Relaxed structures: RbNaPb2Sb2

In RbNaPb2Sb2, every Sb atom was replaced by P or Bi. Each began in the structure of RbNaPb2Sb2, and the atoms and the lattice relaxed within its symmetry.

RbNaPb2Sb2 (P3m1), relaxed in PBEsol (our DFT code):
{"group": "P3m1", "cell": {"a": 4.545, "c": 11.966}, "sites": [["Na", "1b", "1/3", "2/3", 0.5116], ["Pb", "1c", "2/3", "1/3", 0.2382], ["Pb", "1c", "2/3", "1/3", 0.6855], ["Rb", "1a", 0, 0, 0.0048], ["Sb", "1a", 0, 0, 0.3602], ["Sb", "1b", "1/3", "2/3", 0.806]]}

RbNaPb2Sb2 (P3m1), relaxed in r2SCAN (our DFT code):
{"group": "P3m1", "cell": {"a": 4.582, "c": 12.127}, "sites": [["Na", "1b", "1/3", "2/3", 0.4885], ["Pb", "1c", "2/3", "1/3", 0.3139], ["Pb", "1c", "2/3", "1/3", 0.7612], ["Rb", "1a", 0, 0, 0.9945], ["Sb", "1a", 0, 0, 0.6407], ["Sb", "1b", "1/3", "2/3", 0.1951]]}

RbNaPb2Sb2 (P3m1), relaxed in r2SCAN+SOC (our DFT code):
{"group": "P3m1", "cell": {"a": 4.577, "c": 12.113}, "sites": [["Na", "1a", 0, 0, 0.5126], ["Pb", "1b", "1/3", "2/3", 0.2377], ["Pb", "1b", "1/3", "2/3", 0.6858], ["Rb", "1c", "2/3", "1/3", 0.0074], ["Sb", "1a", 0, 0, 0.8047], ["Sb", "1c", "2/3", "1/3", 0.358]]}

RbNaPb2P2 (P3m1), relaxed in PBEsol (our DFT code) (doubtful: two programs disagree under PBEsol):
{"group": "P3m1", "cell": {"a": 4.11, "c": 12.079}, "sites": [["Na", "1c", "2/3", "1/3", 0.5036], ["P", "1b", "1/3", "2/3", 0.6424], ["P", "1c", "2/3", "1/3", 0.1884], ["Pb", "1a", 0, 0, 0.298], ["Pb", "1a", 0, 0, 0.7537], ["Rb", "1b", "1/3", "2/3", 0.0076]]}

RbNaPb2P2 (P3m1), relaxed in r2SCAN (our DFT code) (doubtful: two programs disagree under PBEsol):
{"group": "P3m1", "cell": {"a": 4.143, "c": 12.191}, "sites": [["Na", "1a", 0, 0, 0.4959], ["P", "1a", 0, 0, 0.8098], ["P", "1c", "2/3", "1/3", 0.3582], ["Pb", "1b", "1/3", "2/3", 0.2479], ["Pb", "1b", "1/3", "2/3", 0.7014], ["Rb", "1c", "2/3", "1/3", 0.9929]]}

RbNaPb2P2 (P3m1), relaxed in r2SCAN+SOC (our DFT code):
{"group": "P3m1", "cell": {"a": 4.134, "c": 12.15}, "sites": [["Na", "1b", "1/3", "2/3", 0.5027], ["P", "1a", 0, 0, 0.6427], ["P", "1b", "1/3", "2/3", 0.1907], ["Pb", "1c", "2/3", "1/3", 0.2993], ["Pb", "1c", "2/3", "1/3", 0.753], ["Rb", "1a", 0, 0, 0.0054]]}

RbNaPb2Bi2 (P3m1), relaxed in PBEsol (our DFT code) (doubtful: two programs disagree under PBEsol):
{"group": "P3m1", "cell": {"a": 4.658, "c": 11.893}, "sites": [["Bi", "1a", 0, 0, 0.6377], ["Bi", "1b", "1/3", "2/3", 0.1949], ["Na", "1b", "1/3", "2/3", 0.4864], ["Pb", "1c", "2/3", "1/3", 0.3198], ["Pb", "1c", "2/3", "1/3", 0.7635], ["Rb", "1a", 0, 0, 0.9914]]}

RbNaPb2Bi2 (P3m1), relaxed in r2SCAN (our DFT code) (doubtful: two programs disagree under PBEsol):
{"group": "P3m1", "cell": {"a": 4.689, "c": 12.085}, "sites": [["Bi", "1b", "1/3", "2/3", 0.6392], ["Bi", "1c", "2/3", "1/3", 0.1953], ["Na", "1c", "2/3", "1/3", 0.4856], ["Pb", "1a", 0, 0, 0.3185], ["Pb", "1a", 0, 0, 0.7637], ["Rb", "1b", "1/3", "2/3", 0.9914]]}

RbNaPb2Bi2 (P3m1), relaxed in r2SCAN+SOC (our DFT code):
{"group": "P3m1", "cell": {"a": 4.735, "c": 11.939}, "sites": [["Bi", "1a", 0, 0, 0.6396], ["Bi", "1b", "1/3", "2/3", 0.196], ["Na", "1b", "1/3", "2/3", 0.4868], ["Pb", "1c", "2/3", "1/3", 0.3185], ["Pb", "1c", "2/3", "1/3", 0.7628], ["Rb", "1a", 0, 0, 0.99]]}

RbNaPb2Bi2 (P3m1), held on the lattice of RbNaPb2Sb2, relaxed in HSE06 (our DFT code):
{"group": "P3m1", "cell": {"a": 4.563, "c": 12.275}, "sites": [["Bi", "1a", 0, 0, 0.8056], ["Bi", "1c", "2/3", "1/3", 0.3592], ["Na", "1a", 0, 0, 0.5148], ["Pb", "1b", "1/3", "2/3", 0.2348], ["Pb", "1b", "1/3", "2/3", 0.6822], ["Rb", "1c", "2/3", "1/3", 0.0097]]}

RbNaPb2Bi2 (started in P3m1), held on the lattice of RbNaPb2Sb2, relaxed in PBEsol (our DFT code):
{"group": "Cm", "cell": {"a": 7.871, "b": 4.544, "c": 11.968, "beta": 90.02}, "sites": [["Bi", "2a", 0, 0, 0.3612], ["Bi", "2a", 0.3333, 0, 0.807], ["Na", "2a", 0.3333, 0, 0.5149], ["Pb", "2a", 0.1666, 0.5, 0.6797], ["Pb", "2a", 0.1666, 0.5, 0.233], ["Rb", "2a", 0, 0, 0.0103]]}

RbNaPb2Bi2 (P3m1), held on the lattice of RbNaPb2Sb2, relaxed in r2SCAN (our DFT code):
{"group": "P3m1", "cell": {"a": 4.584, "c": 12.121}, "sites": [["Bi", "1a", 0, 0, 0.6398], ["Bi", "1b", "1/3", "2/3", 0.1939], ["Na", "1b", "1/3", "2/3", 0.4849], ["Pb", "1c", "2/3", "1/3", 0.3193], ["Pb", "1c", "2/3", "1/3", 0.7663], ["Rb", "1a", 0, 0, 0.9895]]}

RbNaPb2Bi2 (P3m1), held on the lattice of RbNaPb2Sb2, relaxed in r2SCAN+SOC (our DFT code):
{"group": "P3m1", "cell": {"a": 4.577, "c": 12.113}, "sites": [["Bi", "1a", 0, 0, 0.8062], ["Bi", "1c", "2/3", "1/3", 0.3596], ["Na", "1a", 0, 0, 0.515], ["Pb", "1b", "1/3", "2/3", 0.233], ["Pb", "1b", "1/3", "2/3", 0.6801], ["Rb", "1c", "2/3", "1/3", 0.0122]]}

RbNaPb2Bi2 (P3m1), held on the lattice of RbNaPb2Sb2, relaxed in mBEEF (VASP):
{"group": "P3m1", "cell": {"a": 4.548, "c": 12.273}, "sites": [["Bi", "1a", 0, 0, 0.6392], ["Bi", "1b", "1/3", "2/3", 0.1988], ["Na", "1b", "1/3", "2/3", 0.4814], ["Pb", "1c", "2/3", "1/3", 0.3213], ["Pb", "1c", "2/3", "1/3", 0.7631], ["Rb", "1a", 0, 0, 0.99]]}
